Relaxed structures: VNbCN

In VNbCN, every V atom was replaced by Zr or Hf. Each began in the structure of VNbCN, and the atoms and the lattice relaxed within its symmetry.

VNbCN (P3m1), relaxed in PBE (Quantum ESPRESSO):
{"group": "P3m1", "cell": {"a": 2.949, "c": 5.276}, "sites": [["C", "1a", 0, 0, 0.5153], ["N", "1a", 0, 0, 0.9867], ["Nb", "1b", "1/3", "2/3", 0.255], ["V", "1c", "2/3", "1/3", 0.743]]}

VNbCN (P3m1), relaxed in PBEsol (VASP):
{"group": "P3m1", "cell": {"a": 2.934, "c": 5.246}, "sites": [["C", "1a", 0, 0, 0.5171], ["N", "1a", 0, 0, 0.9843], ["Nb", "1b", "1/3", "2/3", 0.2547], ["V", "1c", "2/3", "1/3", 0.7439]]}

ZrNbCN (P3m1), relaxed in PBE (Quantum ESPRESSO):
{"group": "P3m1", "cell": {"a": 3.149, "c": 5.469}, "sites": [["C", "1a", 0, 0, 0.4891], ["N", "1a", 0, 0, 0.0095], ["Nb", "1b", "1/3", "2/3", 0.2568], ["Zr", "1c", "2/3", "1/3", 0.7445]]}

ZrNbCN (P3m1), relaxed in PBEsol (VASP):
{"group": "P3m1", "cell": {"a": 3.13, "c": 5.425}, "sites": [["C", "1a", 0, 0, 0.4906], ["N", "1a", 0, 0, 0.0077], ["Nb", "1b", "1/3", "2/3", 0.256], ["Zr", "1c", "2/3", "1/3", 0.7458]]}

HfNbCN (P3m1), relaxed in PBEsol (VASP):
{"group": "P3m1", "cell": {"a": 3.109, "c": 5.396}, "sites": [["C", "1a", 0, 0, 0.4942], ["Hf", "1c", "2/3", "1/3", 0.7455], ["N", "1a", 0, 0, 0.0037], ["Nb", "1b", "1/3", "2/3", 0.2566]]}

HfNbCN (P3m1), held on the lattice of VNbCN, relaxed in PBE (Quantum ESPRESSO):
{"group": "P3m1", "cell": {"a": 2.949, "c": 5.276}, "sites": [["C", "1a", 0, 0, 0.4932], ["Hf", "1c", "2/3", "1/3", 0.7459], ["N", "1a", 0, 0, 0.0058], ["Nb", "1b", "1/3", "2/3", 0.2551]]}

HfNbCN (P3m1), held on the lattice of VNbCN, relaxed in PBEsol (VASP):
{"group": "P3m1", "cell": {"a": 2.934, "c": 5.246}, "sites": [["C", "1a", 0, 0, 0.495], ["Hf", "1c", "2/3", "1/3", 0.7469], ["N", "1a", 0, 0, 0.0035], ["Nb", "1b", "1/3", "2/3", 0.2546]]}
